Relaxed structures: CsCl

In CsCl, a fraction x of the Cl atoms was replaced by I. Every composition used one cell of 8 atoms with 4 of these sites, and the atoms and the lattice relaxed.

CsCl (Pm-3m), relaxed in PBEsol (Quantum ESPRESSO):
{"group": "Pm-3m", "cell": {"a": 4.063}, "sites": [["Cl", "1b", 0.5, 0.5, 0.5], ["Cs", "1a", 0, 0, 0]]}

CsCl (Pm-3m), relaxed in PBE (SIESTA):
{"group": "Pm-3m", "cell": {"a": 4.122}, "sites": [["Cl", "1b", 0.5, 0.5, 0.5], ["Cs", "1a", 0, 0, 0]]}

Cs4ICl3 (Im-3m), relaxed in LDA (ABINIT):
{"group": "Im-3m", "cell": {"a": 8.219}, "sites": [["Cl", "6b", 0, 0, 0.5], ["Cs", "8c", 0.25, 0.25, 0.25], ["I", "2a", 0, 0, 0]]}

Cs4ICl3 (Im-3m), relaxed in PBE (SIESTA):
{"group": "Im-3m", "cell": {"a": 8.53}, "sites": [["Cl", "6b", 0, 0, 0.5], ["Cs", "8c", 0.25, 0.25, 0.25], ["I", "2a", 0, 0, 0]]}

Cs2ICl (P4/mmm), relaxed in PBEsol (Quantum ESPRESSO):
{"group": "P4/mmm", "cell": {"a": 6.109, "c": 4.34}, "sites": [["Cl", "1b", 0, 0, 0.5], ["Cs", "2f", 0, 0.5, 0], ["I", "1d", 0.5, 0.5, 0.5]]}

Cs2ICl (P4/mmm), relaxed in LDA (ABINIT):
{"group": "P4/mmm", "cell": {"a": 5.961, "c": 4.243}, "sites": [["Cl", "1b", 0, 0, 0.5], ["Cs", "2f", 0, 0.5, 0], ["I", "1d", 0.5, 0.5, 0.5]]}

Cs2ICl (P4/mmm), relaxed in PBE (SIESTA):
{"group": "P4/mmm", "cell": {"a": 6.184, "c": 4.397}, "sites": [["Cl", "1b", 0, 0, 0.5], ["Cs", "2f", 0, 0.5, 0], ["I", "1d", 0.5, 0.5, 0.5]]}

Cs4I3Cl (Im-3m), unstable to distortion according to a learned potential, relaxed in LDA (ABINIT):
{"group": "Im-3m", "cell": {"a": 8.642}, "sites": [["Cl", "2a", 0, 0, 0], ["Cs", "8c", 0.25, 0.25, 0.25], ["I", "6b", 0, 0, 0.5]]}

Cs4I3Cl (Im-3m), unstable to distortion according to a learned potential, relaxed in PBE (SIESTA):
{"group": "Im-3m", "cell": {"a": 8.961}, "sites": [["Cl", "2a", 0, 0, 0], ["Cs", "8c", 0.25, 0.25, 0.25], ["I", "6b", 0, 0, 0.5]]}

CsI (Pm-3m), relaxed in PBEsol (Quantum ESPRESSO):
{"group": "Pm-3m", "cell": {"a": 4.504}, "sites": [["Cs", "1a", 0, 0, 0], ["I", "1b", 0.5, 0.5, 0.5]]}
